Relaxed structures: MoB2

In MoB2, one B atom in 16 was replaced by N, F or Se. All runs used one cell of 24 atoms, in which the atoms and the lattice relaxed.

MoB2 (P6/mmm), relaxed in r2SCAN+SOC (our DFT code):
{"group": "P6/mmm", "cell": {"a": 3.017, "c": 3.325}, "sites": [["B", "2d", "1/3", "2/3", 0.5], ["Mo", "1a", 0, 0, 0]]}

N substituting for B in MoB2 (P6/mmm), 1 in 16, relaxed in r2SCAN (our DFT code):
{"group": "P3m1", "cell": {"a": 6.014, "c": 6.856}, "sites": [["B", "1a", 0, 0, 0.7532], ["B", "1c", "2/3", "1/3", 0.2525], ["B", "1c", "2/3", "1/3", 0.7751], ["B", "3d", 0.0094, 0.5047, 0.7489], ["B", "3d", 0.1464, 0.2927, 0.2333], ["B", "3d", 0.1681, 0.3362, 0.7462], ["B", "3d", 0.5028, 0.0055, 0.239], ["Mo", "1b", "1/3", "2/3", 0.4293], ["Mo", "1b", "1/3", "2/3", 0.9723], ["Mo", "3d", 0.3332, 0.1666, 0.9857], ["Mo", "3d", 0.354, 0.177, 0.5406], ["N", "1a", 0, 0, 0.3257]]}

N substituting for B in MoB2 (P6/mmm), 1 in 16, relaxed in PBEsol (our DFT code):
{"group": "P3m1", "cell": {"a": 5.989, "c": 6.753}, "sites": [["B", "1a", 0, 0, 0.751], ["B", "1c", "2/3", "1/3", 0.2519], ["B", "1c", "2/3", "1/3", 0.7678], ["B", "3d", 0.0084, 0.5042, 0.749], ["B", "3d", 0.1489, 0.2978, 0.2375], ["B", "3d", 0.1676, 0.3352, 0.7455], ["B", "3d", 0.5016, 0.0031, 0.2429], ["Mo", "1b", "1/3", "2/3", 0.4563], ["Mo", "1b", "1/3", "2/3", 0.9811], ["Mo", "3d", 0.3367, 0.1684, 0.9842], ["Mo", "3d", 0.354, 0.177, 0.5294], ["N", "1a", 0, 0, 0.3156]]}

N substituting for B in MoB2 (P6/mmm), 1 in 16, relaxed in BEEF-vdW (VASP):
{"group": "P3m1", "cell": {"a": 6.013, "c": 6.866}, "sites": [["B", "1a", 0, 0, 0.7513], ["B", "1c", "2/3", "1/3", 0.2534], ["B", "1c", "2/3", "1/3", 0.767], ["B", "3d", 0.0082, 0.5041, 0.7491], ["B", "3d", 0.1504, 0.3008, 0.2371], ["B", "3d", 0.1676, 0.3353, 0.746], ["B", "3d", 0.5018, 0.0035, 0.2438], ["Mo", "1b", "1/3", "2/3", 0.4583], ["Mo", "1b", "1/3", "2/3", 0.9801], ["Mo", "3d", 0.338, 0.169, 0.9844], ["Mo", "3d", 0.3538, 0.1769, 0.53], ["N", "1a", 0, 0, 0.3079]]}

N substituting for B in MoB2 (P6/mmm), 1 in 16, relaxed in r2SCAN+SOC (our DFT code):
{"group": "P3m1", "cell": {"a": 6.014, "c": 6.857}, "sites": [["B", "1a", 0, 0, 0.7533], ["B", "1c", "2/3", "1/3", 0.2526], ["B", "1c", "2/3", "1/3", 0.775], ["B", "3d", 0.0095, 0.5047, 0.7489], ["B", "3d", 0.1465, 0.293, 0.2334], ["B", "3d", 0.1681, 0.3361, 0.7462], ["B", "3d", 0.5028, 0.0055, 0.239], ["Mo", "1b", "1/3", "2/3", 0.4296], ["Mo", "1b", "1/3", "2/3", 0.9724], ["Mo", "3d", 0.3333, 0.1666, 0.9856], ["Mo", "3d", 0.354, 0.177, 0.5404], ["N", "1a", 0, 0, 0.3256]]}

N substituting for B in MoB2 (P6/mmm), 1 in 16, relaxed in HSE06 (our DFT code):
{"group": "P3m1", "cell": {"a": 5.986, "c": 6.816}, "sites": [["B", "1a", 0, 0, 0.751], ["B", "1c", "2/3", "1/3", 0.251], ["B", "1c", "2/3", "1/3", 0.7781], ["B", "3d", 0.0094, 0.5047, 0.7486], ["B", "3d", 0.1434, 0.2869, 0.2337], ["B", "3d", 0.1681, 0.3361, 0.7457], ["B", "3d", 0.5025, 0.005, 0.2382], ["Mo", "1b", "1/3", "2/3", 0.4275], ["Mo", "1b", "1/3", "2/3", 0.9706], ["Mo", "3d", 0.33, 0.165, 0.9862], ["Mo", "3d", 0.3565, 0.1783, 0.5391], ["N", "1a", 0, 0, 0.3363]]}

F substituting for B in MoB2 (P6/mmm), 1 in 16, relaxed in r2SCAN (our DFT code):
{"group": "P-6m2", "cell": {"a": 6.204, "c": 6.519}, "sites": [["B", "1b", 0, 0, 0.5], ["B", "1e", "2/3", "1/3", 0], ["B", "1f", "2/3", "1/3", 0.5], ["B", "3j", 0.1915, 0.3829, 0], ["B", "3j", 0.5028, 0.0056, 0], ["B", "3k", 0.0014, 0.5007, 0.5], ["B", "3k", 0.1645, 0.329, 0.5], ["F", "1a", 0, 0, 0], ["Mo", "2h", "1/3", "2/3", 0.2758], ["Mo", "6n", 0.3517, 0.1758, 0.2712]]}

F substituting for B in MoB2 (P6/mmm), 1 in 16, relaxed in PBEsol (our DFT code):
{"group": "P-6m2", "cell": {"a": 6.183, "c": 6.451}, "sites": [["B", "1b", 0, 0, 0.5], ["B", "1e", "2/3", "1/3", 0], ["B", "1f", "2/3", "1/3", 0.5], ["B", "3j", 0.1867, 0.3735, 0], ["B", "3j", 0.5026, 0.0051, 0], ["B", "3k", 0.0018, 0.5009, 0.5], ["B", "3k", 0.1645, 0.3291, 0.5], ["F", "1a", 0, 0, 0], ["Mo", "2h", "1/3", "2/3", 0.2717], ["Mo", "6n", 0.3514, 0.1757, 0.2683]]}

F substituting for B in MoB2 (P6/mmm), 1 in 16, relaxed in BEEF-vdW (VASP):
{"group": "P-6m2", "cell": {"a": 6.21, "c": 6.572}, "sites": [["B", "1b", 0, 0, 0.5], ["B", "1e", "2/3", "1/3", 0], ["B", "1f", "2/3", "1/3", 0.5], ["B", "3j", 0.1909, 0.3818, 0], ["B", "3j", 0.503, 0.006, 0], ["B", "3k", 0.0011, 0.5006, 0.5], ["B", "3k", 0.1646, 0.3293, 0.5], ["F", "1a", 0, 0, 0], ["Mo", "2h", "1/3", "2/3", 0.2743], ["Mo", "6n", 0.3512, 0.1756, 0.2693]]}

F substituting for B in MoB2 (P6/mmm), 1 in 16, relaxed in r2SCAN+SOC (our DFT code):
{"group": "P-6m2", "cell": {"a": 6.203, "c": 6.522}, "sites": [["B", "1b", 0, 0, 0.5], ["B", "1e", "2/3", "1/3", 0], ["B", "1f", "2/3", "1/3", 0.5], ["B", "3j", 0.1917, 0.3833, 0], ["B", "3j", 0.5028, 0.0057, 0], ["B", "3k", 0.0014, 0.5007, 0.5], ["B", "3k", 0.1645, 0.329, 0.5], ["F", "1a", 0, 0, 0], ["Mo", "2h", "1/3", "2/3", 0.276], ["Mo", "6n", 0.3517, 0.1759, 0.2712]]}

F substituting for B in MoB2 (P6/mmm), 1 in 16, relaxed in HSE06 (our DFT code):
{"group": "P-6m2", "cell": {"a": 6.191, "c": 6.429}, "sites": [["B", "1b", 0, 0, 0.5], ["B", "1e", "2/3", "1/3", 0], ["B", "1f", "2/3", "1/3", 0.5], ["B", "3j", 0.1873, 0.3747, 0], ["B", "3j", 0.5022, 0.0045, 0], ["B", "3k", 0.002, 0.501, 0.5], ["B", "3k", 0.1642, 0.3283, 0.5], ["F", "1a", 0, 0, 0], ["Mo", "2h", "1/3", "2/3", 0.2734], ["Mo", "6n", 0.3526, 0.1763, 0.2698]]}

Se substituting for B in MoB2 (P6/mmm), 1 in 16, relaxed in r2SCAN (our DFT code):
{"group": "P-6m2", "cell": {"a": 6.166, "c": 6.948}, "sites": [["B", "1b", 0, 0, 0.5], ["B", "1e", "2/3", "1/3", 0], ["B", "1f", "2/3", "1/3", 0.5], ["B", "3j", 0.1907, 0.3814, 0], ["B", "3j", 0.5026, 0.0053, 0], ["B", "3k", 0.0035, 0.5018, 0.5], ["B", "3k", 0.1667, 0.3335, 0.5], ["Mo", "2h", "1/3", "2/3", 0.2772], ["Mo", "6n", 0.3525, 0.1763, 0.2887], ["Se", "1a", 0, 0, 0]]}

Se substituting for B in MoB2 (P6/mmm), 1 in 16, relaxed in PBEsol (our DFT code):
{"group": "P-6m2", "cell": {"a": 6.151, "c": 6.845}, "sites": [["B", "1b", 0, 0, 0.5], ["B", "1e", "2/3", "1/3", 0], ["B", "1f", "2/3", "1/3", 0.5], ["B", "3j", 0.1904, 0.3808, 0], ["B", "3j", 0.5032, 0.0064, 0], ["B", "3k", 0.0032, 0.5016, 0.5], ["B", "3k", 0.1667, 0.3334, 0.5], ["Mo", "2h", "1/3", "2/3", 0.2749], ["Mo", "6n", 0.3517, 0.1759, 0.2847], ["Se", "1a", 0, 0, 0]]}

Se substituting for B in MoB2 (P6/mmm), 1 in 16, relaxed in LDA (GPAW):
{"group": "P-6m2", "cell": {"a": 6.096, "c": 6.811}, "sites": [["B", "1b", 0, 0, 0.5], ["B", "1e", "2/3", "1/3", 0], ["B", "1f", "2/3", "1/3", 0.5], ["B", "3j", 0.1898, 0.3796, 0], ["B", "3j", 0.5032, 0.0064, 0], ["B", "3k", 0.0029, 0.5015, 0.5], ["B", "3k", 0.1668, 0.3336, 0.5], ["Mo", "2h", "1/3", "2/3", 0.2732], ["Mo", "6n", 0.351, 0.1755, 0.2841], ["Se", "1a", 0, 0, 0]]}

Se substituting for B in MoB2 (P6/mmm), 1 in 16, relaxed in BEEF-vdW (VASP):
{"group": "P-6m2", "cell": {"a": 6.172, "c": 6.99}, "sites": [["B", "1b", 0, 0, 0.5], ["B", "1e", "2/3", "1/3", 0], ["B", "1f", "2/3", "1/3", 0.5], ["B", "3j", 0.1914, 0.3827, 0], ["B", "3j", 0.5031, 0.0062, 0], ["B", "3k", 0.0034, 0.5017, 0.5], ["B", "3k", 0.1669, 0.3338, 0.5], ["Mo", "2h", "1/3", "2/3", 0.2742], ["Mo", "6n", 0.3512, 0.1756, 0.2863], ["Se", "1a", 0, 0, 0]]}

Se substituting for B in MoB2 (P6/mmm), 1 in 16, relaxed in r2SCAN+SOC (our DFT code):
{"group": "P-6m2", "cell": {"a": 6.166, "c": 6.95}, "sites": [["B", "1b", 0, 0, 0.5], ["B", "1e", "2/3", "1/3", 0], ["B", "1f", "2/3", "1/3", 0.5], ["B", "3j", 0.1907, 0.3814, 0], ["B", "3j", 0.5026, 0.0052, 0], ["B", "3k", 0.0036, 0.5018, 0.5], ["B", "3k", 0.1667, 0.3335, 0.5], ["Mo", "2h", "1/3", "2/3", 0.277], ["Mo", "6n", 0.3525, 0.1762, 0.2888], ["Se", "1a", 0, 0, 0]]}

Se substituting for B in MoB2 (P6/mmm), 1 in 16, relaxed in HSE06 (our DFT code):
{"group": "P-6m2", "cell": {"a": 6.125, "c": 6.923}, "sites": [["B", "1b", 0, 0, 0.5], ["B", "1e", "2/3", "1/3", 0], ["B", "1f", "2/3", "1/3", 0.5], ["B", "3j", 0.1895, 0.379, 0], ["B", "3j", 0.5026, 0.0052, 0], ["B", "3k", 0.0044, 0.5022, 0.5], ["B", "3k", 0.1671, 0.3343, 0.5], ["Mo", "2h", "1/3", "2/3", 0.2737], ["Mo", "6n", 0.3538, 0.1769, 0.2884], ["Se", "1a", 0, 0, 0]]}
